Relaxed structures: Fe2P

The amount of Mn in Fe2P was varied, by putting it in place of one Fe atom (13-fold site) in cells of 24, 12 and 6 atoms. In each cell the atoms and the lattice relaxed.

Fe2P (P4/nmm), spin-polarized, relaxed in PBE (GPAW):
{"group": "P4/nmm", "origin": 2, "cell": {"a": 3.464, "c": 5.709}, "sites": [["Fe", "2a", 0.25, 0.75, 0], ["Fe", "2c", 0.25, 0.25, 0.6376], ["P", "2c", 0.25, 0.25, 0.2545]]}

Fe2P (P4/nmm), spin-polarized, relaxed in TPSS (VASP):
{"group": "P4/nmm", "origin": 2, "cell": {"a": 3.407, "c": 5.7}, "sites": [["Fe", "2a", 0.25, 0.75, 0], ["Fe", "2c", 0.25, 0.25, 0.639], ["P", "2c", 0.25, 0.25, 0.2567]]}

Mn substituting for Fe (13-fold site) in Fe2P (P4/nmm), 6.25% Mn, spin-polarized, relaxed in PBE (GPAW):
{"group": "I4mm", "cell": {"a": 6.919, "c": 11.472}, "sites": [["Fe", "2a", 0, 0, 0.068], ["Fe", "4b", 0, 0.5, 0.0689], ["Fe", "8c", 0.2499, 0.2499, 0.9311], ["Fe", "8d", 0, 0.25, 0.2497], ["Fe", "8d", 0, 0.2507, 0.7503], ["Mn", "2a", 0, 0, 0.5707], ["P", "2a", 0, 0, 0.3769], ["P", "2a", 0, 0, 0.8777], ["P", "4b", 0, 0.5, 0.3776], ["P", "8c", 0.2497, 0.2497, 0.1223]]}

Mn substituting for Fe (13-fold site) in Fe2P (P4/nmm), 12.5% Mn, spin-polarized, relaxed in PBE (GPAW):
12
Lattice="-3.4608 3.4608 0 -3.4608 -3.4608 0 3.4608 0 5.7602" pbc="T T T"
Fe -3.461 -3.455 0.001
Fe -5.185 -1.73 0.001
Fe -1.736 -1.73 0.001
Fe -3.461 -0.006 0.001
P -3.461 -1.73 1.463
P -3.461 1.73 1.461
Fe -5.191 0 2.084
Fe -1.73 0 2.084
Fe 0 -1.73 3.665
Mn 0 1.73 3.7
P -1.73 0 4.291
P 1.73 0 4.291

Mn substituting for Fe (13-fold site) in Fe2P (P4/nmm), 25% Mn, spin-polarized, relaxed in PBE (GPAW):
6
Lattice="3.4926 0 0 0 3.4926 0 0 0 5.7707" pbc="T T T"
P 0 1.746 1.422
Fe 1.746 0 2.057
Mn 0 1.746 3.735
P 1.746 0 4.331
Fe 0 0 5.769
Fe 1.746 1.746 5.769

Mn substituting for Fe (13-fold site) in Fe2P (P4/nmm), 25% Mn, spin-polarized, relaxed in TPSS (VASP):
6
Lattice="3.4532 0 0 0 3.4532 0 0 0 5.7299" pbc="T T T"
P 0 1.727 1.411
Fe 1.727 0 2.03
Mn 0 1.727 3.729
P 1.727 0 4.296
Fe 0 0 5.727
Fe 1.727 1.727 5.727
